Relaxed structures: CuInSe2

A uniaxial stress strained CuInSe2 along [110]. Positive strain is tensile. The atoms and the rest of the lattice relaxed, so that the only stress is the imposed one.

CuInSe2 (I-42d), relaxed in PBE+D4 (CP2K):
{"group": "I-42d", "cell": {"a": 5.801, "c": 11.677}, "sites": [["Cu", "4a", 0, 0, 0], ["In", "4b", 0, 0, 0.5], ["Se", "8d", 0.2166, 0.25, 0.125]]}

CuInSe2 (I-42d), +0.8% uniaxial strain along [110], relaxed in PBEsol (VASP):
{"group": "Fdd2", "cell": {"a": 8.157, "b": 8.213, "c": 11.552}, "sites": [["Cu", "8a", 0, 0, 0.2497], ["In", "8a", 0, 0, 0.7496], ["Se", "16b", 0.0167, 0.2667, 0.6254]]}

CuInSe2 (I-42d), +0.8% uniaxial strain along [110], relaxed in PBE+D4 (CP2K):
{"group": "Fdd2", "cell": {"a": 8.203, "b": 8.269, "c": 11.606}, "sites": [["Cu", "8a", 0, 0, 0.2498], ["In", "8a", 0, 0, 0.7493], ["Se", "16b", 0.0164, 0.2666, 0.6254]]}

CuInSe2 (I-42d), +1.6% uniaxial strain along [110], relaxed in PBEsol (VASP):
{"group": "Fdd2", "cell": {"a": 8.159, "b": 8.279, "c": 11.487}, "sites": [["Cu", "8a", 0, 0, 0.2494], ["In", "8a", 0, 0, 0.7491], ["Se", "16b", 0.0166, 0.2666, 0.6258]]}

CuInSe2 (I-42d), +1.6% uniaxial strain along [110], relaxed in PBE+D4 (CP2K):
{"group": "Fdd2", "cell": {"a": 8.209, "b": 8.334, "c": 11.544}, "sites": [["Cu", "8a", 0, 0, 0.2498], ["In", "8a", 0, 0, 0.7486], ["Se", "16b", 0.0161, 0.2667, 0.6258]]}

CuInSe2 (I-42d), +2.4% uniaxial strain along [110], relaxed in PBEsol (VASP):
{"group": "Fdd2", "cell": {"a": 8.161, "b": 8.344, "c": 11.423}, "sites": [["Cu", "8a", 0, 0, 0.2491], ["In", "8a", 0, 0, 0.7487], ["Se", "16b", 0.0164, 0.2664, 0.6261]]}

CuInSe2 (I-42d), +2.4% uniaxial strain along [110], relaxed in r2SCAN (VASP):
{"group": "Fdd2", "cell": {"a": 8.214, "b": 8.405, "c": 11.487}, "sites": [["Cu", "8a", 0, 0, 0.2492], ["In", "8a", 0, 0, 0.7486], ["Se", "16b", 0.0143, 0.2643, 0.6261]]}

CuInSe2 (I-42d), +2.4% uniaxial strain along [110], relaxed in PBE+D4 (CP2K):
{"group": "Fdd2", "cell": {"a": 8.213, "b": 8.4, "c": 11.475}, "sites": [["Cu", "8a", 0, 0, 0.2497], ["In", "8a", 0, 0, 0.748], ["Se", "16b", 0.0159, 0.2666, 0.6261]]}

CuInSe2 (I-42d), +2.4% uniaxial strain along [110], other dimensions held, relaxed in PBEsol (VASP):
{"group": "Fdd2", "cell": {"a": 8.148, "b": 8.344, "c": 11.606}, "sites": [["Cu", "8a", 0, 0, 0.2491], ["In", "8a", 0, 0, 0.7486], ["Se", "16b", 0.0164, 0.2664, 0.6262]]}

CuInSe2 (I-42d), +2.4% uniaxial strain along [110], other dimensions held, relaxed in PBE+D4 (CP2K):
{"group": "Fdd2", "cell": {"a": 8.203, "b": 8.4, "c": 11.681}, "sites": [["Cu", "8a", 0, 0, 0.2497], ["In", "8a", 0, 0, 0.748], ["Se", "16b", 0.0159, 0.2666, 0.6261]]}
